Computed properties of LiMgLa2Au4Zn4 (C2/m)

LiMgLa2Au4Zn4 was built from MgLaAu2Zn2 (P-3m1) by replacing 50% of the Mg by Li in an ordered pattern.

The DFT code relaxed the cell in r2SCAN, with the DFT code's soft PAW datasets, plane waves to 500 eV, Gaussian smearing of 0.1 eV. A copy was also relaxed with the hybrid HSE06, PBEsol and the machine-learned potential SevenNet-l3i5.

Computing times, on virtual CPUs of a shared AMD EPYC server
Method | k-points | One run
r2SCAN | 8×8×8 | 2.8 min on 2 CPUs
PBEsol | 8×8×8 | 2 min on 2 CPUs
r2SCAN+SOC | 8×8×8 | 2 min on 8 CPUs
HSE06 | 8×8×8 | 2.2 min on 16 CPUs
SevenNet-l3i5 | n/a | under 1 s on 1 CPU
One run is the wall time to compute the 12-atom cell from scratch, at fixed geometry with those k-points, plus any analysis of its bands, orbitals and charges, which differs between methods.

HSE06 tends to make a metal's bands too wide and its moments too large, so a GGA is often nearer to measurement. The density of states is a broadened average over interpolated bands, and can be 20% or more from the value at the Fermi level itself.

Formation energy (eV/atom): r2SCAN gives −0.606, HSE06 gives −0.578, PBEsol gives −0.549, SevenNet-l3i5 gives −0.563
Volume per atom (Å³): r2SCAN gives 20.14, HSE06 gives 20.37, PBEsol gives 19.47, SevenNet-l3i5 gives 20.72
Bulk modulus (GPa): r2SCAN gives 81, PBEsol gives 67, SevenNet-l3i5 gives 62
Density of states within 0.4 eV of E_F (states/eV per atom): r2SCAN gives 0.53, HSE06 gives 0.44, PBEsol gives 0.53
Shear modulus (GPa): r2SCAN gives 14, PBEsol gives 19, SevenNet-l3i5 gives 11
Debye temperature from elasticity (K): r2SCAN gives 152, PBEsol gives 173, SevenNet-l3i5 gives 134

It has no band gap in r2SCAN. It has none in HSE06 either.

At 0 K, PBEsol finds no imaginary vibration at the zone centre.

The crystal is monoclinic, C2/m (No. 12), with a = 15.815 Å, b = 4.499 Å, c = 7.804 Å, β = 119.5°. Its sites are Li 2a (0, 0, 0); Mg 2d (0, 1/2, 1/2); Zn 4i (0.0956, 0, 0.426), 4i (0.4112, 0, 0.074); La 4i (0.2476, 0, 0.243); Au 4i (0.1034, 0, 0.769), 4i (0.6084, 0, 0.276).